Relaxed structures: SrSn2Se3

One point defect at a time was put into SrSn2Se3: Se vacancy (next to 6 Sn); Sn vacancy; Sr interstitial. The perfect cell has 24 atoms. Its lattice was held, and the atoms relaxed.

SrSn2Se3 (P-3m1), relaxed in r2SCAN (VASP):
{"group": "P-3m1", "cell": {"a": 4.337, "c": 10.633}, "sites": [["Se", "1b", 0, 0, 0.5], ["Se", "2d", "1/3", "2/3", 0.1733], ["Sn", "2d", "1/3", "2/3", 0.6613], ["Sr", "1a", 0, 0, 0]]}

A neutral Se vacancy (next to 6 Sn) in SrSn2Se3 (P-3m1), 24-atom cell, relaxed in r2SCAN (VASP):
23
Lattice="8.6736 0 0 -4.3368 7.5116 0 0 0 10.6334" pbc="T T T"
Sr -0.003 7.471 0.205
Se 2.078 1.35 1.795
Se 6.588 1.35 1.795
Se -0.003 4.843 1.804
Se 4.333 5.067 1.817
Sn -0.003 2.566 3.282
Sn 4.333 2.355 3.687
Sn -2.587 6.136 3.78
Sn 2.58 6.136 3.78
Se 2.294 3.817 5.281
Se 6.372 3.817 5.281
Se 4.333 0.063 5.41
Sn 4.333 5.219 6.525
Sn 2.354 1.114 7.141
Sn 6.312 1.114 7.141
Sn -0.003 4.942 7.167
Se 4.333 2.311 8.774
Se -0.003 2.597 8.793
Se -2.042 6.328 8.834
Se 2.035 6.328 8.834
Sr -0.003 0.053 10.555
Sr -2.18 3.782 10.588
Sr 2.173 3.782 10.588

A neutral Se vacancy (next to 6 Sn) in SrSn2Se3 (P-3m1), 24-atom cell, relaxed in PBEsol (VASP):
23
Lattice="8.5679 0 0 -4.284 7.4201 0 0 0 10.5315" pbc="T T T"
Sr -0.003 7.383 0.099
Se 2.091 1.289 1.832
Se 6.47 1.289 1.832
Se -0.003 4.84 1.828
Se 4.281 4.956 1.835
Sn -0.003 2.547 3.385
Sn 4.281 2.406 3.587
Sn -2.414 6.145 3.742
Sn 2.408 6.145 3.742
Se 2.204 3.762 5.256
Se 6.357 3.762 5.256
Se -0.003 7.401 5.284
Sn 4.281 5.152 6.632
Sn 2.238 1.136 7.02
Sn 6.323 1.136 7.02
Sn -0.003 4.916 6.978
Se 4.281 2.334 8.665
Se -0.003 2.47 8.678
Se -2.096 6.227 8.706
Se 2.089 6.227 8.706
Sr -0.003 0.015 10.51
Sr 2.141 3.709 10.495
Sr 6.421 3.709 10.495

A neutral Sn vacancy in SrSn2Se3 (P-3m1), 24-atom cell, relaxed in r2SCAN (VASP):
{"group": "P3m1", "cell": {"a": 8.674, "c": 10.633}, "sites": [["Se", "1a", 0, 0, 0.8298], ["Se", "1b", "1/3", "2/3", 0.5001], ["Se", "1c", "2/3", "1/3", 0.1757], ["Se", "3d", 0.1762, 0.3523, 0.1677], ["Se", "3d", 0.3641, 0.182, 0.5211], ["Se", "3d", 0.5142, 0.0284, 0.8219], ["Sn", "1c", "2/3", "1/3", 0.6613], ["Sn", "3d", 0.0139, 0.5069, 0.3269], ["Sn", "3d", 0.1636, 0.3271, 0.6576], ["Sr", "1b", "1/3", "2/3", 0.9848], ["Sr", "3d", 0.3298, 0.1649, 0.0081]]}

A neutral Sn vacancy in SrSn2Se3 (P-3m1), 24-atom cell, relaxed in PBEsol (VASP):
{"group": "P3m1", "cell": {"a": 8.568, "c": 10.531}, "sites": [["Se", "1a", 0, 0, 0.8295], ["Se", "1b", "1/3", "2/3", 0.5022], ["Se", "1c", "2/3", "1/3", 0.1765], ["Se", "3d", 0.1752, 0.3503, 0.1685], ["Se", "3d", 0.3606, 0.1803, 0.5161], ["Se", "3d", 0.5128, 0.0257, 0.8207], ["Sn", "1c", "2/3", "1/3", 0.6576], ["Sn", "3d", 0.0112, 0.5056, 0.3299], ["Sn", "3d", 0.1643, 0.3285, 0.6589], ["Sr", "1b", "1/3", "2/3", 0.9881], ["Sr", "3d", 0.3296, 0.1648, 0.0084]]}

A neutral Sr interstitial in SrSn2Se3 (P-3m1), 24-atom cell, relaxed in r2SCAN (VASP):
25
Lattice="8.6736 0 0 -4.3368 7.5116 0 0 0 10.6334" pbc="T T T"
Sr 4.231 7.438 0.048
Se 6.361 1.48 1.524
Se 4.149 4.823 1.499
Se -0.037 5.146 1.52
Se 2.154 1.384 1.561
Sn 2.145 6.308 3.113
Sn 4.249 2.506 3.158
Sr -0.078 2.632 3.278
Sn -2.305 6.24 3.346
Se -0.093 7.345 4.563
Se 2.235 4.14 4.744
Se -2.217 3.942 5.035
Se 8.559 0.075 5.072
Sn 0.029 4.819 6.386
Sn 1.07 2.033 6.553
Sn 4.338 5.156 6.93
Sn 3.407 0.486 7.108
Sn 6.397 1.122 7.099
Se 2.214 6.343 8.641
Se 4.299 2.812 8.651
Se -2.419 6.332 8.716
Se -0.28 2.266 8.919
Sr 1.988 3.784 10.298
Sr 4.281 0.123 10.397
Sr -2.236 3.909 10.425

A neutral Sr interstitial in SrSn2Se3 (P-3m1), 24-atom cell, relaxed in PBEsol (VASP):
25
Lattice="8.5679 0 0 -4.284 7.4201 0 0 0 10.5315" pbc="T T T"
Se 6.334 1.363 1.535
Se 4.14 4.839 1.534
Se -0.043 5.081 1.536
Se 2.12 1.308 1.555
Sn 2.138 6.257 3.116
Sn 4.222 2.484 3.192
Sr -0.062 2.589 3.259
Sn -2.267 6.171 3.261
Se -0.035 7.268 4.604
Se 2.265 4.012 4.768
Se 4.13 7.407 4.938
Se 6.317 3.819 4.986
Sn 0.971 2.026 6.428
Sn -0.044 4.856 6.41
Sn 4.244 5.063 6.799
Sn 6.316 1.173 6.885
Sn 3.317 0.587 7.099
Se 2.131 6.24 8.474
Se 4.258 2.81 8.609
Se -2.331 6.177 8.598
Se -0.257 2.356 8.838
Sr 1.988 3.754 10.246
Sr 4.247 0.103 10.288
Sr -2.207 3.835 10.391
Sr 4.194 7.359 10.441
